Relaxed structures: MgSe

The amount of I in MgSe was varied, by putting it in place of one Se atom in cells of 54, 32 and 16 atoms. In each cell the atoms and the lattice relaxed.

MgSe (F-43m), relaxed in PBE+D3(BJ) (GPAW):
{"group": "F-43m", "cell": {"a": 5.91}, "sites": [["Mg", "4a", 0, 0, 0], ["Se", "4c", 0.25, 0.25, 0.25]]}

I substituting for Se in MgSe (F-43m), 3.7% I, relaxed in r2SCAN (VASP):
{"group": "F-43m", "cell": {"a": 17.882}, "sites": [["I", "4d", 0.25, 0.25, 0.75], ["Mg", "4a", 0, 0, 0], ["Mg", "16e", 0.1559, 0.1559, 0.6559], ["Mg", "16e", 0.1667, 0.1667, 0.3333], ["Mg", "24f", 0, 0, 0.3337], ["Mg", "48h", 0.0016, 0.1668, 0.1668], ["Se", "16e", 0.0832, 0.0832, 0.0832], ["Se", "16e", 0.0833, 0.0833, 0.4167], ["Se", "24g", 0.0837, 0.25, 0.25], ["Se", "48h", 0.0823, 0.0823, 0.7514]]}

I substituting for Se in MgSe (F-43m), 3.7% I, relaxed in PBEsol (VASP):
{"group": "F-43m", "cell": {"a": 17.87}, "sites": [["I", "4d", 0.25, 0.25, 0.75], ["Mg", "4a", 0, 0, 0], ["Mg", "16e", 0.1559, 0.1559, 0.6559], ["Mg", "16e", 0.1666, 0.1666, 0.3334], ["Mg", "24f", 0, 0, 0.3337], ["Mg", "48h", 0.0017, 0.1668, 0.1668], ["Se", "16e", 0.0832, 0.0832, 0.0832], ["Se", "16e", 0.0834, 0.0834, 0.4166], ["Se", "24g", 0.0838, 0.25, 0.25], ["Se", "48h", 0.0822, 0.0822, 0.7516]]}

I substituting for Se in MgSe (F-43m), 6.25% I, relaxed in r2SCAN (VASP):
{"group": "I-43m", "cell": {"a": 11.987}, "sites": [["I", "2a", 0, 0, 0], ["Mg", "8c", 0.1446, 0.1446, 0.8554], ["Mg", "24g", 0.1243, 0.375, 0.625], ["Se", "6b", 0, 0, 0.5], ["Se", "24g", 0.0028, 0.2522, 0.2522]]}

I substituting for Se in MgSe (F-43m), 6.25% I, relaxed in PBEsol (VASP):
{"group": "I-43m", "cell": {"a": 11.988}, "sites": [["I", "2a", 0, 0, 0], ["Mg", "8c", 0.1436, 0.1436, 0.8564], ["Mg", "24g", 0.1238, 0.3752, 0.6248], ["Se", "6b", 0, 0, 0.5], ["Se", "24g", 0.003, 0.2521, 0.2521]]}

I substituting for Se in MgSe (F-43m), 12.5% I, spin-polarized, relaxed in r2SCAN (VASP):
{"group": "F-43m", "cell": {"a": 12.052}, "sites": [["I", "4d", 0.25, 0.25, 0.75], ["Mg", "16e", 0.1017, 0.1017, 0.6017], ["Mg", "16e", 0.1256, 0.1256, 0.1256], ["Se", "4c", 0.25, 0.25, 0.25], ["Se", "24f", 0, 0, 0.2423]]}

I substituting for Se in MgSe (F-43m), 12.5% I, spin-polarized, relaxed in PBEsol (VASP):
{"group": "F-43m", "cell": {"a": 12.05}, "sites": [["I", "4d", 0.25, 0.25, 0.75], ["Mg", "16e", 0.1033, 0.1033, 0.6033], ["Mg", "16e", 0.1256, 0.1256, 0.1256], ["Se", "4c", 0.25, 0.25, 0.25], ["Se", "24f", 0, 0, 0.2429]]}

I substituting for Se in MgSe (F-43m), 12.5% I, spin-polarized, relaxed in PBE+D3(BJ) (GPAW):
{"group": "F-43m", "cell": {"a": 11.993}, "sites": [["I", "4d", 0.25, 0.25, 0.75], ["Mg", "16e", 0.1027, 0.1027, 0.6027], ["Mg", "16e", 0.1258, 0.1258, 0.1258], ["Se", "4c", 0.25, 0.25, 0.25], ["Se", "24f", 0, 0, 0.2422]]}
